Relaxed structures: Al3Ni2

In Al3Ni2, one Al atom in 18 (11-fold site) was replaced by Sn, Hg or Pb. All runs used one cell of 30 atoms, in which the atoms and the lattice relaxed.

Al3Ni2 (P-3m1), relaxed in r2SCAN+SOC:
{"group": "P-3m1", "cell": {"a": 3.996, "c": 4.885}, "sites": [["Al", "1a", 0, 0, 0], ["Al", "2d", "1/3", "2/3", 0.3517], ["Ni", "2d", "1/3", "2/3", 0.8537]]}

Al3Ni2 (P-3m1), relaxed in HISS:
{"group": "P-3m1", "cell": {"a": 3.972, "c": 4.883}, "sites": [["Al", "1a", 0, 0, 0], ["Al", "2d", "1/3", "2/3", 0.6492], ["Ni", "2d", "1/3", "2/3", 0.1452]]}

Sn substituting for Al (11-fold site) in Al3Ni2 (P-3m1), 1 in 18, relaxed in r2SCAN:
{"group": "P31m", "cell": {"a": 6.958, "c": 9.819}, "sites": [["Al", "1a", 0, 0, 0.823], ["Al", "2b", "1/3", "2/3", 0.3261], ["Al", "2b", "1/3", "2/3", 0.8242], ["Al", "3c", 0, 0.3341, 0.6771], ["Al", "3c", 0, 0.3467, 0.1722], ["Al", "3c", 0, 0.6647, 0.5077], ["Al", "3c", 0, 0.6675, 0.9956], ["Ni", "1a", 0, 0, 0.0651], ["Ni", "1a", 0, 0, 0.5775], ["Ni", "2b", "1/3", "2/3", 0.0729], ["Ni", "2b", "1/3", "2/3", 0.5741], ["Ni", "3c", 0, 0.3341, 0.926], ["Ni", "3c", 0, 0.3374, 0.4285], ["Sn", "1a", 0, 0, 0.3183]]}

Sn substituting for Al (11-fold site) in Al3Ni2 (P-3m1), 1 in 18, relaxed in PBEsol:
{"group": "P31m", "cell": {"a": 6.95, "c": 9.816}, "sites": [["Al", "1a", 0, 0, 0.8226], ["Al", "2b", "1/3", "2/3", 0.3259], ["Al", "2b", "1/3", "2/3", 0.8239], ["Al", "3c", 0, 0.3341, 0.6774], ["Al", "3c", 0, 0.3467, 0.1726], ["Al", "3c", 0, 0.6649, 0.5076], ["Al", "3c", 0, 0.6676, 0.9957], ["Ni", "1a", 0, 0, 0.0649], ["Ni", "1a", 0, 0, 0.5772], ["Ni", "2b", "1/3", "2/3", 0.0726], ["Ni", "2b", "1/3", "2/3", 0.5739], ["Ni", "3c", 0, 0.3341, 0.9263], ["Ni", "3c", 0, 0.3374, 0.4287], ["Sn", "1a", 0, 0, 0.3181]]}

Sn substituting for Al (11-fold site) in Al3Ni2 (P-3m1), 1 in 18, relaxed in r2SCAN+SOC:
{"group": "P31m", "cell": {"a": 6.956, "c": 9.824}, "sites": [["Al", "1a", 0, 0, 0.823], ["Al", "2b", "1/3", "2/3", 0.3261], ["Al", "2b", "1/3", "2/3", 0.8242], ["Al", "3c", 0, 0.3341, 0.6771], ["Al", "3c", 0, 0.3467, 0.1722], ["Al", "3c", 0, 0.6647, 0.5077], ["Al", "3c", 0, 0.6675, 0.9956], ["Ni", "1a", 0, 0, 0.0651], ["Ni", "1a", 0, 0, 0.5775], ["Ni", "2b", "1/3", "2/3", 0.0729], ["Ni", "2b", "1/3", "2/3", 0.5741], ["Ni", "3c", 0, 0.3341, 0.926], ["Ni", "3c", 0, 0.3373, 0.4285], ["Sn", "1a", 0, 0, 0.3184]]}

Sn substituting for Al (11-fold site) in Al3Ni2 (P-3m1), 1 in 18, relaxed in HISS:
{"group": "P31m", "cell": {"a": 6.918, "c": 9.799}, "sites": [["Al", "1a", 0, 0, 0.8236], ["Al", "2b", "1/3", "2/3", 0.3267], ["Al", "2b", "1/3", "2/3", 0.8246], ["Al", "3c", 0, 0.3341, 0.6769], ["Al", "3c", 0, 0.3463, 0.1716], ["Al", "3c", 0, 0.6644, 0.5074], ["Al", "3c", 0, 0.6679, 0.9954], ["Ni", "1a", 0, 0, 0.0652], ["Ni", "1a", 0, 0, 0.5769], ["Ni", "2b", "1/3", "2/3", 0.0725], ["Ni", "2b", "1/3", "2/3", 0.5736], ["Ni", "3c", 0, 0.3344, 0.9265], ["Ni", "3c", 0, 0.3368, 0.429], ["Sn", "1a", 0, 0, 0.3187]]}

Sn substituting for Al (11-fold site) in Al3Ni2 (P-3m1), 1 in 18, relaxed in HSE06:
{"group": "P31m", "cell": {"a": 6.949, "c": 9.834}, "sites": [["Al", "1a", 0, 0, 0.8233], ["Al", "2b", "1/3", "2/3", 0.3265], ["Al", "2b", "1/3", "2/3", 0.8244], ["Al", "3c", 0, 0.3341, 0.6771], ["Al", "3c", 0, 0.3467, 0.1719], ["Al", "3c", 0, 0.6645, 0.5076], ["Al", "3c", 0, 0.6679, 0.9954], ["Ni", "1a", 0, 0, 0.0649], ["Ni", "1a", 0, 0, 0.5773], ["Ni", "2b", "1/3", "2/3", 0.0726], ["Ni", "2b", "1/3", "2/3", 0.5738], ["Ni", "3c", 0, 0.3344, 0.9263], ["Ni", "3c", 0, 0.3372, 0.4288], ["Sn", "1a", 0, 0, 0.3184]]}

Hg substituting for Al (11-fold site) in Al3Ni2 (P-3m1), 1 in 18, relaxed in r2SCAN:
{"group": "P31m", "cell": {"a": 6.949, "c": 9.847}, "sites": [["Al", "1a", 0, 0, 0.8209], ["Al", "2b", "1/3", "2/3", 0.3254], ["Al", "2b", "1/3", "2/3", 0.8249], ["Al", "3c", 0, 0.3357, 0.6773], ["Al", "3c", 0, 0.3381, 0.1745], ["Al", "3c", 0, 0.6661, 0.9973], ["Al", "3c", 0, 0.6699, 0.5033], ["Hg", "1a", 0, 0, 0.3152], ["Ni", "1a", 0, 0, 0.0579], ["Ni", "1a", 0, 0, 0.5793], ["Ni", "2b", "1/3", "2/3", 0.0736], ["Ni", "2b", "1/3", "2/3", 0.5751], ["Ni", "3c", 0, 0.3348, 0.9261], ["Ni", "3c", 0, 0.3451, 0.4312]]}

Hg substituting for Al (11-fold site) in Al3Ni2 (P-3m1), 1 in 18, relaxed in PBEsol:
{"group": "P31m", "cell": {"a": 6.94, "c": 9.838}, "sites": [["Al", "1a", 0, 0, 0.8208], ["Al", "2b", "1/3", "2/3", 0.3249], ["Al", "2b", "1/3", "2/3", 0.8246], ["Al", "3c", 0, 0.3358, 0.6775], ["Al", "3c", 0, 0.337, 0.1751], ["Al", "3c", 0, 0.666, 0.9975], ["Al", "3c", 0, 0.6705, 0.5026], ["Hg", "1a", 0, 0, 0.3153], ["Ni", "1a", 0, 0, 0.0581], ["Ni", "1a", 0, 0, 0.5791], ["Ni", "2b", "1/3", "2/3", 0.0735], ["Ni", "2b", "1/3", "2/3", 0.5746], ["Ni", "3c", 0, 0.3348, 0.9265], ["Ni", "3c", 0, 0.345, 0.4313]]}

Hg substituting for Al (11-fold site) in Al3Ni2 (P-3m1), 1 in 18, relaxed in r2SCAN+SOC:
{"group": "P31m", "cell": {"a": 6.946, "c": 9.846}, "sites": [["Al", "1a", 0, 0, 0.821], ["Al", "2b", "1/3", "2/3", 0.3252], ["Al", "2b", "1/3", "2/3", 0.8249], ["Al", "3c", 0, 0.3356, 0.6773], ["Al", "3c", 0, 0.3375, 0.1746], ["Al", "3c", 0, 0.666, 0.9973], ["Al", "3c", 0, 0.6698, 0.503], ["Hg", "1a", 0, 0, 0.3153], ["Ni", "1a", 0, 0, 0.0583], ["Ni", "1a", 0, 0, 0.5792], ["Ni", "2b", "1/3", "2/3", 0.0738], ["Ni", "2b", "1/3", "2/3", 0.575], ["Ni", "3c", 0, 0.3347, 0.9261], ["Ni", "3c", 0, 0.3446, 0.4311]]}

Hg substituting for Al (11-fold site) in Al3Ni2 (P-3m1), 1 in 18, relaxed in HISS:
{"group": "P31m", "cell": {"a": 6.908, "c": 9.841}, "sites": [["Al", "1a", 0, 0, 0.8215], ["Al", "2b", "1/3", "2/3", 0.3258], ["Al", "2b", "1/3", "2/3", 0.8253], ["Al", "3c", 0, 0.3363, 0.6771], ["Al", "3c", 0, 0.338, 0.1738], ["Al", "3c", 0, 0.6666, 0.9973], ["Al", "3c", 0, 0.6708, 0.5026], ["Hg", "1a", 0, 0, 0.3152], ["Ni", "1a", 0, 0, 0.0572], ["Ni", "1a", 0, 0, 0.58], ["Ni", "2b", "1/3", "2/3", 0.073], ["Ni", "2b", "1/3", "2/3", 0.5748], ["Ni", "3c", 0, 0.3357, 0.9265], ["Ni", "3c", 0, 0.3458, 0.432]]}

Hg substituting for Al (11-fold site) in Al3Ni2 (P-3m1), 1 in 18, relaxed in HSE06:
{"group": "P31m", "cell": {"a": 6.937, "c": 9.874}, "sites": [["Al", "1a", 0, 0, 0.8212], ["Al", "2b", "1/3", "2/3", 0.3254], ["Al", "2b", "1/3", "2/3", 0.825], ["Al", "3c", 0, 0.3361, 0.6773], ["Al", "3c", 0, 0.3381, 0.1742], ["Al", "3c", 0, 0.6665, 0.9973], ["Al", "3c", 0, 0.6707, 0.5027], ["Hg", "1a", 0, 0, 0.3151], ["Ni", "1a", 0, 0, 0.0573], ["Ni", "1a", 0, 0, 0.58], ["Ni", "2b", "1/3", "2/3", 0.0732], ["Ni", "2b", "1/3", "2/3", 0.575], ["Ni", "3c", 0, 0.3356, 0.9264], ["Ni", "3c", 0, 0.3459, 0.4318]]}

Pb substituting for Al (11-fold site) in Al3Ni2 (P-3m1), 1 in 18, relaxed in r2SCAN:
{"group": "P31m", "cell": {"a": 6.974, "c": 9.855}, "sites": [["Al", "1a", 0, 0, 0.8215], ["Al", "2b", "1/3", "2/3", 0.3273], ["Al", "2b", "1/3", "2/3", 0.8243], ["Al", "3c", 0, 0.3347, 0.6776], ["Al", "3c", 0, 0.3528, 0.1712], ["Al", "3c", 0, 0.6651, 0.5107], ["Al", "3c", 0, 0.668, 0.9938], ["Ni", "1a", 0, 0, 0.0595], ["Ni", "1a", 0, 0, 0.5788], ["Ni", "2b", "1/3", "2/3", 0.0725], ["Ni", "2b", "1/3", "2/3", 0.5752], ["Ni", "3c", 0, 0.3347, 0.9257], ["Ni", "3c", 0, 0.3416, 0.43], ["Pb", "1a", 0, 0, 0.3148]]}

Pb substituting for Al (11-fold site) in Al3Ni2 (P-3m1), 1 in 18, relaxed in PBEsol:
{"group": "P31m", "cell": {"a": 6.965, "c": 9.851}, "sites": [["Al", "1a", 0, 0, 0.8212], ["Al", "2b", "1/3", "2/3", 0.327], ["Al", "2b", "1/3", "2/3", 0.824], ["Al", "3c", 0, 0.3347, 0.6778], ["Al", "3c", 0, 0.3527, 0.1717], ["Al", "3c", 0, 0.6655, 0.5104], ["Al", "3c", 0, 0.668, 0.994], ["Ni", "1a", 0, 0, 0.0593], ["Ni", "1a", 0, 0, 0.5785], ["Ni", "2b", "1/3", "2/3", 0.0722], ["Ni", "2b", "1/3", "2/3", 0.5749], ["Ni", "3c", 0, 0.3347, 0.926], ["Ni", "3c", 0, 0.3416, 0.4303], ["Pb", "1a", 0, 0, 0.3146]]}

Pb substituting for Al (11-fold site) in Al3Ni2 (P-3m1), 1 in 18, relaxed in r2SCAN+SOC:
{"group": "P31m", "cell": {"a": 6.971, "c": 9.856}, "sites": [["Al", "1a", 0, 0, 0.8216], ["Al", "2b", "1/3", "2/3", 0.3272], ["Al", "2b", "1/3", "2/3", 0.8243], ["Al", "3c", 0, 0.3346, 0.6775], ["Al", "3c", 0, 0.3523, 0.1713], ["Al", "3c", 0, 0.6649, 0.5106], ["Al", "3c", 0, 0.6679, 0.9938], ["Ni", "1a", 0, 0, 0.0597], ["Ni", "1a", 0, 0, 0.5787], ["Ni", "2b", "1/3", "2/3", 0.0725], ["Ni", "2b", "1/3", "2/3", 0.5751], ["Ni", "3c", 0, 0.3347, 0.9257], ["Ni", "3c", 0, 0.3412, 0.43], ["Pb", "1a", 0, 0, 0.3149]]}

Pb substituting for Al (11-fold site) in Al3Ni2 (P-3m1), 1 in 18, relaxed in HISS:
{"group": "P31m", "cell": {"a": 6.932, "c": 9.833}, "sites": [["Al", "1a", 0, 0, 0.8223], ["Al", "2b", "1/3", "2/3", 0.328], ["Al", "2b", "1/3", "2/3", 0.8246], ["Al", "3c", 0, 0.3347, 0.6773], ["Al", "3c", 0, 0.352, 0.1706], ["Al", "3c", 0, 0.6647, 0.5101], ["Al", "3c", 0, 0.6685, 0.9936], ["Ni", "1a", 0, 0, 0.0599], ["Ni", "1a", 0, 0, 0.5783], ["Ni", "2b", "1/3", "2/3", 0.0721], ["Ni", "2b", "1/3", "2/3", 0.5746], ["Ni", "3c", 0, 0.3352, 0.9262], ["Ni", "3c", 0, 0.3409, 0.4306], ["Pb", "1a", 0, 0, 0.3155]]}

Pb substituting for Al (11-fold site) in Al3Ni2 (P-3m1), 1 in 18, relaxed in HSE06:
{"group": "P31m", "cell": {"a": 6.963, "c": 9.869}, "sites": [["Al", "1a", 0, 0, 0.8219], ["Al", "2b", "1/3", "2/3", 0.3277], ["Al", "2b", "1/3", "2/3", 0.8244], ["Al", "3c", 0, 0.3347, 0.6775], ["Al", "3c", 0, 0.3526, 0.1709], ["Al", "3c", 0, 0.6649, 0.5104], ["Al", "3c", 0, 0.6685, 0.9936], ["Ni", "1a", 0, 0, 0.0595], ["Ni", "1a", 0, 0, 0.5787], ["Ni", "2b", "1/3", "2/3", 0.0722], ["Ni", "2b", "1/3", "2/3", 0.5748], ["Ni", "3c", 0, 0.3352, 0.926], ["Ni", "3c", 0, 0.3413, 0.4305], ["Pb", "1a", 0, 0, 0.3151]]}
